Relaxed structures: TaW3Mo

Films of TaW3Mo with (010) faces were cut to different thicknesses. Each has the bulk's composition, and bare surfaces. Indices refer to the conventional cell of the ordered crystal (Fmm2). The in-plane lattice was held at the bulk's, and all atoms relaxed.

TaW3Mo (Fmm2), relaxed in PBEsol:
{"group": "Fmm2", "cell": {"a": 3.168, "b": 4.499, "c": 22.375}, "sites": [["Mo", "4a", 0, 0, 0.5978], ["Ta", "4a", 0, 0, 0.1995], ["W", "4a", 0, 0, 0.4009], ["W", "4a", 0, 0, 0.802], ["W", "4a", 0, 0, 0.9998]]}

The (010) surface of TaW3Mo (Fmm2), 4.5 Å film, relaxed in r2SCAN:
10
Lattice="11.3588 0 0 -0.4464 3.1531 0 0 0 15.2499" pbc="T T F"
Ta 6.673 0.945 6.444
W 2.25 0.319 6.611
W -0.22 1.577 6.632
W 4.247 2.209 6.602
Mo 8.651 2.833 6.63
W 0.003 0 8.618
W 4.471 0.633 8.648
Mo 8.874 1.256 8.62
W 2.027 1.895 8.639
Ta 6.45 2.521 8.805

The (010) surface of TaW3Mo (Fmm2), 4.5 Å film, relaxed in PBEsol:
10
Lattice="11.2993 0 0 -0.4441 3.1366 0 0 0 15.2499" pbc="T T F"
Ta 6.644 0.941 6.456
W 2.233 0.316 6.618
W 11.074 1.568 6.633
W 4.228 2.198 6.608
Mo 8.609 2.819 6.633
W 4.45 0.63 8.641
Mo 8.831 1.25 8.616
W 2.011 1.884 8.632
W 10.852 3.136 8.617
Ta 6.422 2.509 8.794

The (010) surface of TaW3Mo (Fmm2), 6.7 Å film, relaxed in r2SCAN:
15
Lattice="11.3588 0 0 -0.4464 3.1531 0 0 0 17.4997" pbc="T T F"
Ta 6.684 0.946 6.401
W 2.211 0.313 6.586
W -0.213 1.578 6.592
W 4.188 2.201 6.576
Mo 8.73 2.844 6.574
W 4.455 0.631 8.75
Mo 8.908 1.261 8.75
W 2.006 1.892 8.75
Ta 6.467 2.524 8.75
W 10.905 3.152 8.75
W 2.211 0.313 10.913
W -0.213 1.578 10.907
W 4.188 2.201 10.923
Mo 8.73 2.844 10.926
Ta 6.684 0.946 11.098

The (010) surface of TaW3Mo (Fmm2), 6.7 Å film, relaxed in PBEsol:
15
Lattice="11.2993 0 0 -0.4441 3.1366 0 0 0 17.4997" pbc="T T F"
Ta 6.653 0.942 6.417
W 2.197 0.311 6.597
W -0.215 1.569 6.601
W 4.171 2.19 6.587
Mo 8.681 2.829 6.593
W 4.435 0.628 8.75
Mo 8.859 1.254 8.75
W 1.995 1.882 8.75
Ta 6.434 2.511 8.75
W 10.846 3.135 8.75
W 2.197 0.311 10.902
W -0.215 1.569 10.898
W 4.171 2.19 10.913
Mo 8.681 2.829 10.907
Ta 6.653 0.942 11.082

The (010) surface of TaW3Mo (Fmm2), 9.0 Å film, relaxed in r2SCAN:
20
Lattice="11.3588 0 0 -0.4464 3.1531 0 0 0 19.7496" pbc="T T F"
Ta 6.679 0.946 6.391
W 2.215 0.314 6.588
W -0.21 1.578 6.597
W 4.18 2.2 6.568
Mo 8.735 2.845 6.564
W 4.437 0.628 8.733
Mo 8.927 1.264 8.724
Ta 6.468 2.524 8.705
W 1.999 1.891 8.754
W 10.909 3.153 8.755
W 2.223 0.315 10.995
Ta 6.691 0.947 11.045
W 11.132 1.576 10.995
W 4.213 2.205 11.016
Mo 8.704 2.84 11.026
W 0.013 0.002 13.153
W 4.403 0.623 13.182
Mo 8.958 1.268 13.185
W 1.991 1.89 13.162
Ta 6.456 2.522 13.358

The (010) surface of TaW3Mo (Fmm2), 9.0 Å film, relaxed in PBEsol:
20
Lattice="11.2993 0 0 -0.4441 3.1366 0 0 0 19.7496" pbc="T T F"
Ta 6.647 0.941 6.421
W 2.202 0.312 6.601
W -0.212 1.57 6.609
W 4.16 2.189 6.586
Mo 8.688 2.83 6.592
W 4.414 0.625 8.744
Mo 8.88 1.257 8.736
Ta 6.435 2.511 8.715
W 1.987 1.881 8.761
W 10.852 3.136 8.762
W 2.209 0.313 10.989
Ta 6.657 0.942 11.035
W 11.074 1.568 10.987
W 4.192 2.193 11.006
Mo 8.658 2.826 11.013
W 0.01 0.001 13.14
W 1.98 1.88 13.148
W 4.382 0.62 13.164
Mo 8.91 1.262 13.158
Ta 6.425 2.509 13.329
